KCd2BO3BrCl (R3)

KCd2BO3BrCl was modelled from RbZn2BO3Br2 (R32) by replacing Zn by Cd, then replacing 50% of the Br by Cl in an ordered pattern, then replacing Rb by K.

Method
The geometry is from HSE06 (our DFT code, 420 eV cutoff) under symmetry constraints. Values from r2SCAN (our DFT code) and the machine-learned potential MACE-MPA-0 follow a separate relaxation.

Computing times, on virtual CPUs of a shared AMD EPYC server
Method | k-points | One run
HSE06 (our DFT code) | 4×4×4 | 96 s on 2 CPUs
r2SCAN (our DFT code) | 6×6×6 | 90 s on 1 CPU
rSCAN (VASP) | 6×6×6 | not given
Hartree-Fock (our DFT code) | 3×3×3 | 2.1 min on 1 CPU
MACE-MPA-0 | n/a | under 1 s on 1 CPU
One run is the wall time to compute the 9-atom cell from scratch, at fixed geometry with those k-points, plus any analysis of its bands, orbitals and charges, which differs between methods. Semilocal runs correct the energies, forces and stresses of HSE06 (our DFT code) and Hartree-Fock (our DFT code) for a coarse k-mesh, and a single run's time leaves them out.

The formation energy's elemental references include the Br2 molecule.

Structure
The crystal is trigonal (R3). Its primitive cell in extended XYZ format, in Å:
9
Lattice="5.2218 0 0 -2.6109 -4.5222 0 0 3.0148 -9.8166" pbc="T T T"
B 0 -3.015 -4.859
O 3.983 1.489 -4.855
O -0.67 -1.817 -4.855
O 1.909 0.329 -4.855
Cd 2.611 -1.507 -3.943
Cd 0 0 -5.836
Cl 2.611 -1.507 -1.475
Br 0 0 -8.413
K 0 0 -0.175

K has 3 Br at 3.40 and 3 Cl at 3.28 Å; B has 3 O at 1.37 Å.

Stability
At 0 K, HSE06 finds no imaginary vibration at the zone centre, though MACE-MPA-0 finds a vibration that is very soft or unstable.

Properties
Property | HSE06 | r2SCAN | MACE-MPA-0
Band gap (eV) | 4.06 | 2.99 | n/a
Formation energy (eV/atom) | −1.749 | −1.831 | −1.782
Volume per atom (Å³) | 25.76 | 25.40 | 26.30
Harmonic-mean electron mass (m_e) | n/a | 0.502 | n/a
Harmonic-mean hole mass (m_e) | n/a | 2.21 | n/a
Highest TO phonon at Γ (cm⁻¹) | 1264 | 1248 | 1190

In HSE06 the gap is indirect. Hartree-Fock typically makes a semiconductor's gap 5.9 eV too wide. Hartree-Fock in our DFT code disagrees on the band gap, giving 11.12 eV.